Relaxed structures: K2Na2ThO4

Films of K2Na2ThO4 with (001) faces were cut to different thicknesses. Each has the bulk's composition, and bare surfaces. Indices refer to the conventional cell of the ordered crystal (C2/m). The in-plane lattice was held at the bulk's, and all atoms relaxed.

K2Na2ThO4 (C2/m), relaxed in PBEsol:
{"group": "C2/m", "cell": {"a": 12.576, "b": 3.706, "c": 8.842, "beta": 126.59}, "sites": [["K", "4i", 0.1831, 0, 0.7907], ["Na", "4i", 0.1476, 0.5, 0.3871], ["O", "4i", 0.063, 0.5, 0.9007], ["O", "4i", 0.2012, 0, 0.2865], ["Th", "2a", 0, 0, 0]]}

K2Na2ThO4 (C2/m), relaxed in r2SCAN+D3(BJ)-ATM:
{"group": "C2/m", "cell": {"a": 12.54, "b": 3.713, "c": 8.842, "beta": 126.82}, "sites": [["K", "4i", 0.1794, 0, 0.7872], ["Na", "4i", 0.1486, 0.5, 0.3874], ["O", "4i", 0.0632, 0.5, 0.8986], ["O", "4i", 0.2025, 0, 0.2891], ["Th", "2a", 0, 0, 0]]}

The (001) surface of K2Na2ThO4 (C2/m), 7.1 Å film, relaxed in HSE06:
9
Lattice="3.7174 0 0 -1.8587 6.3459 0 0 0 18.4954" pbc="T T F"
Na 1.859 5.348 6.553
O 0 6.336 7.22
K 0 1.919 7.708
O 1.859 4.019 8.501
Th 0 5.324 9.248
O 0 0.284 9.995
K 1.859 2.383 10.788
O 0 4.312 11.275
Na 1.859 5.301 11.942

The (001) surface of K2Na2ThO4 (C2/m), 7.1 Å film, relaxed in PBEsol:
9
Lattice="3.7064 0 0 -1.8532 6.2882 0 0 0 18.4954" pbc="T T F"
Na 1.853 5.29 6.552
O 1.853 0.004 7.228
K 0 1.903 7.725
O 1.853 3.973 8.511
Th 0 5.276 9.248
O 0 0.291 9.984
K 1.853 2.361 10.77
O 0 4.26 11.268
Na 1.853 5.262 11.943

The (001) surface of K2Na2ThO4 (C2/m), 7.1 Å film, relaxed in r2SCAN:
9
Lattice="3.724 0 0 -1.862 6.3197 0 0 0 18.4954" pbc="T T F"
Na 1.862 5.319 6.548
O 0 6.314 7.216
K 0 1.92 7.714
O 1.862 3.989 8.495
Th 0 5.302 9.248
O 0 0.296 10.001
K 1.862 2.365 10.781
O 0 4.29 11.279
Na 1.862 5.286 11.948

The (001) surface of K2Na2ThO4 (C2/m), 7.1 Å film, relaxed in r2SCAN+D3(BJ)-ATM:
9
Lattice="3.7129 0 0 -1.8565 6.2697 0 0 0 18.4954" pbc="T T F"
Na 1.856 5.261 6.546
O 0 6.259 7.21
K 0 1.909 7.708
O 1.856 3.945 8.499
Th 0 5.26 9.248
O 0 0.306 9.997
K 1.856 2.342 10.787
O 0 4.261 11.285
Na 1.856 5.26 11.949

The (001) surface of K2Na2ThO4 (C2/m), 14.2 Å film, relaxed in HSE06:
18
Lattice="3.7174 0 0 -1.8587 6.3459 0 0 0 25.5952" pbc="T T F"
Na 1.859 5.347 6.554
O 0 6.336 7.216
K 0 1.92 7.679
O 1.859 4.031 8.497
Th 0 5.336 9.251
O 0 0.31 9.96
K 1.859 2.42 10.715
O 0 4.307 11.282
Na 1.859 5.496 12.001
Na 0 4.131 13.594
O 1.859 5.32 14.313
K 1.859 0.861 14.881
O 0 2.971 15.635
Th 1.859 4.291 16.344
O 0 5.596 17.099
K 0 1.361 17.916
O 1.859 3.291 18.379
Na 0 4.28 19.041

The (001) surface of K2Na2ThO4 (C2/m), 14.2 Å film, relaxed in PBEsol:
18
Lattice="3.7064 0 0 -1.8532 6.2882 0 0 0 25.5952" pbc="T T F"
Na 1.853 5.299 6.558
O 1.853 0.013 7.229
K 0 1.914 7.703
O 1.853 3.996 8.512
Th 0 5.298 9.256
O 0 0.328 9.952
K 1.853 2.407 10.709
O 0 4.265 11.282
Na 1.853 5.473 12.001
Na 0 4.066 13.594
O 1.853 5.274 14.313
K 1.853 0.845 14.886
O 0 2.923 15.643
Th 1.853 4.242 16.339
O 0 5.544 17.084
K 0 1.337 17.893
O 1.853 3.238 18.366
Na 0 4.24 19.038

The (001) surface of K2Na2ThO4 (C2/m), 14.2 Å film, relaxed in r2SCAN:
18
Lattice="3.724 0 0 -1.862 6.3197 0 0 0 25.5952" pbc="T T F"
Na 1.862 5.326 6.55
O 1.862 0 7.215
K 0 1.929 7.69
O 1.862 4.007 8.493
Th 0 5.319 9.253
O 0 0.328 9.966
K 1.862 2.402 10.718
O 0 4.289 11.291
Na 1.862 5.484 12.002
Na 0 4.104 13.593
O 1.862 5.298 14.305
K 1.862 0.865 14.877
O 0 2.939 15.629
Th 1.862 4.268 16.342
O 0 5.58 17.103
K 0 1.339 17.905
O 1.862 3.267 18.38
Na 0 4.262 19.045

The (001) surface of K2Na2ThO4 (C2/m), 14.2 Å film, relaxed in r2SCAN+D3(BJ)-ATM:
18
Lattice="3.7129 0 0 -1.8565 6.2697 0 0 0 25.5952" pbc="T T F"
Na 1.856 5.262 6.56
O 0 6.258 7.222
K 0 1.911 7.702
O 1.856 3.956 8.508
Th 0 5.268 9.264
O 0 0.329 9.977
K 1.856 2.368 10.743
O 0 4.246 11.302
Na 1.856 5.444 12.005
Na 0 4.067 13.59
O 1.856 5.265 14.293
K 1.856 0.874 14.852
O 0 2.912 15.618
Th 1.856 4.243 16.331
O 0 5.556 17.088
K 0 1.33 17.893
O 1.856 3.253 18.373
Na 0 4.249 19.035

The (001) surface of K2Na2ThO4 (C2/m), 21.3 Å film, relaxed in HSE06:
27
Lattice="3.7174 0 0 -1.8587 6.3459 0 0 0 32.695" pbc="T T F"
Na 1.859 5.294 6.547
O 0 6.284 7.208
K 0 1.869 7.672
O 1.859 3.98 8.492
Th 0 5.287 9.244
O 0 0.263 9.95
K 1.859 2.374 10.711
O 0 4.263 11.278
Na 1.859 5.455 11.991
Na 0 4.118 13.596
O 1.859 5.311 14.304
K 1.859 0.859 14.846
O 0 2.98 15.635
Th 1.859 4.303 16.348
O 0 5.625 17.06
K 0 1.4 17.849
O 1.859 3.294 18.391
Na 0 4.487 19.099
Na 1.859 3.15 20.704
O 0 4.342 21.417
K 1.859 6.231 21.984
O 1.859 1.996 22.745
Th 0 3.318 23.451
O 1.859 4.625 24.203
K 1.859 0.391 25.023
O 0 2.322 25.487
Na 1.859 3.311 26.148

The (001) surface of K2Na2ThO4 (C2/m), 21.3 Å film, relaxed in PBEsol:
27
Lattice="3.7064 0 0 -1.8532 6.2882 0 0 0 32.695" pbc="T T F"
Na 1.853 5.228 6.555
O 0 6.231 7.224
K 0 1.846 7.7
O 1.853 3.929 8.512
Th 0 5.233 9.253
O 0 0.266 9.945
K 1.853 2.347 10.712
O 0 4.209 11.284
Na 1.853 5.424 11.994
Na 0 4.056 13.602
O 1.853 5.27 14.307
K 1.853 0.85 14.855
O 0 2.943 15.65
Th 1.853 4.263 16.348
O 0 5.584 17.045
K 0 1.389 17.84
O 1.853 3.257 18.388
Na 0 4.471 19.093
Na 1.853 3.103 20.701
O 0 4.317 21.411
K 1.853 6.18 21.983
O 1.853 1.973 22.75
Th 0 3.294 23.442
O 1.853 4.598 24.183
K 1.853 0.393 24.995
O 0 2.295 25.471
Na 1.853 3.299 26.14

The (001) surface of K2Na2ThO4 (C2/m), 21.3 Å film, relaxed in r2SCAN:
27
Lattice="3.724 0 0 -1.862 6.3197 0 0 0 32.695" pbc="T T F"
Na 1.862 5.271 6.544
O 0 6.266 7.207
K 0 1.876 7.684
O 1.862 3.955 8.489
Th 0 5.269 9.247
O 0 0.281 9.956
K 1.862 2.356 10.717
O 0 4.246 11.289
Na 1.862 5.444 11.993
Na 0 4.096 13.597
O 1.862 5.293 14.297
K 1.862 0.869 14.845
O 0 2.954 15.632
Th 1.862 4.285 16.348
O 0 5.615 17.063
K 0 1.38 17.85
O 1.862 3.277 18.398
Na 0 4.474 19.098
Na 1.862 3.126 20.702
O 0 4.324 21.406
K 1.862 6.214 21.978
O 1.862 1.969 22.739
Th 0 3.3 23.448
O 1.862 4.615 24.206
K 1.862 0.374 25.011
O 0 2.304 25.488
Na 1.862 3.299 26.151

The (001) surface of K2Na2ThO4 (C2/m), 21.3 Å film, relaxed in r2SCAN+D3(BJ)-ATM:
27
Lattice="3.7129 0 0 -1.8565 6.2697 0 0 0 32.695" pbc="T T F"
Na 1.856 5.229 6.569
O 0 6.226 7.23
K 0 1.879 7.712
O 1.856 3.924 8.518
Th 0 5.238 9.273
O 0 0.3 9.984
K 1.856 2.339 10.755
O 0 4.219 11.314
Na 1.856 5.419 12.013
Na 0 4.06 13.604
O 1.856 5.258 14.301
K 1.856 0.875 14.841
O 0 2.922 15.63
Th 1.856 4.251 16.348
O 0 5.58 17.065
K 0 1.358 17.854
O 1.856 3.243 18.394
Na 0 4.441 19.091
Na 1.856 3.083 20.682
O 0 4.283 21.381
K 1.856 6.163 21.94
O 1.856 1.932 22.711
Th 0 3.264 23.422
O 1.856 4.578 24.177
K 1.856 0.353 24.983
O 0 2.276 25.465
Na 1.856 3.273 26.126
